Relaxed structures: GaAlN2

Biaxial strain was applied to GaAlN2 in the (0001) plane. Positive strain is tensile. The atoms and the rest of the lattice relaxed, so that the only stress is the imposed one.

GaAlN2 (P3m1), -1% biaxial strain in the (0001) plane, relaxed in PBE (VASP):
{"group": "P3m1", "cell": {"a": 3.138, "c": 5.168}, "sites": [["Al", "1a", 0, 0, 0.0019], ["Ga", "1c", "2/3", "1/3", 0.5041], ["N", "1a", 0, 0, 0.3704], ["N", "1c", "2/3", "1/3", 0.8872]]}

GaAlN2 (P3m1), -1% biaxial strain in the (0001) plane, relaxed in r2SCAN (GPAW):
{"group": "P3m1", "cell": {"a": 3.131, "c": 5.147}, "sites": [["Al", "1a", 0, 0, 0.0017], ["Ga", "1c", "2/3", "1/3", 0.5046], ["N", "1a", 0, 0, 0.3686], ["N", "1c", "2/3", "1/3", 0.8887]]}

GaAlN2 (P3m1), -0.5% biaxial strain in the (0001) plane, relaxed in PBEsol (Quantum ESPRESSO):
{"group": "P3m1", "cell": {"a": 3.132, "c": 5.114}, "sites": [["Al", "1a", 0, 0, 0.0012], ["Ga", "1c", "2/3", "1/3", 0.5036], ["N", "1a", 0, 0, 0.3721], ["N", "1c", "2/3", "1/3", 0.8868]]}

GaAlN2 (P3m1), -0.5% biaxial strain in the (0001) plane, relaxed in r2SCAN (GPAW):
{"group": "P3m1", "cell": {"a": 3.147, "c": 5.134}, "sites": [["Al", "1a", 0, 0, 0.0012], ["Ga", "1c", "2/3", "1/3", 0.5038], ["N", "1a", 0, 0, 0.3693], ["N", "1c", "2/3", "1/3", 0.8893]]}

GaAlN2 (P3m1), +0.5% biaxial strain in the (0001) plane, relaxed in PBEsol (Quantum ESPRESSO):
{"group": "P3m1", "cell": {"a": 3.163, "c": 5.088}, "sites": [["Al", "1a", 0, 0, 0], ["Ga", "1c", "2/3", "1/3", 0.5021], ["N", "1a", 0, 0, 0.3735], ["N", "1c", "2/3", "1/3", 0.8881]]}

GaAlN2 (P3m1), +0.5% biaxial strain in the (0001) plane, relaxed in r2SCAN (GPAW):
{"group": "P3m1", "cell": {"a": 3.178, "c": 5.106}, "sites": [["Al", "1a", 0, 0, 0.0001], ["Ga", "1c", "2/3", "1/3", 0.5023], ["N", "1a", 0, 0, 0.3708], ["N", "1c", "2/3", "1/3", 0.8904]]}

GaAlN2 (P3m1), +1% biaxial strain in the (0001) plane, relaxed in r2SCAN (GPAW):
{"group": "P3m1", "cell": {"a": 3.194, "c": 5.092}, "sites": [["Al", "1a", 0, 0, 0.9995], ["Ga", "1c", "2/3", "1/3", 0.5016], ["N", "1a", 0, 0, 0.3716], ["N", "1c", "2/3", "1/3", 0.891]]}

GaAlN2 (P3m1), +1% biaxial strain in the (0001) plane, other dimensions held, relaxed in PBEsol (Quantum ESPRESSO):
{"group": "P3m1", "cell": {"a": 3.179, "c": 5.101}, "sites": [["Al", "1a", 0, 0, 0.9999], ["Ga", "1c", "2/3", "1/3", 0.5019], ["N", "1a", 0, 0, 0.3737], ["N", "1c", "2/3", "1/3", 0.8882]]}

GaAlN2 (P3m1), +1% biaxial strain in the (0001) plane, other dimensions held, relaxed in r2SCAN (GPAW):
{"group": "P3m1", "cell": {"a": 3.194, "c": 5.118}, "sites": [["Al", "1a", 0, 0, 0.9999], ["Ga", "1c", "2/3", "1/3", 0.502], ["N", "1a", 0, 0, 0.3712], ["N", "1c", "2/3", "1/3", 0.8905]]}
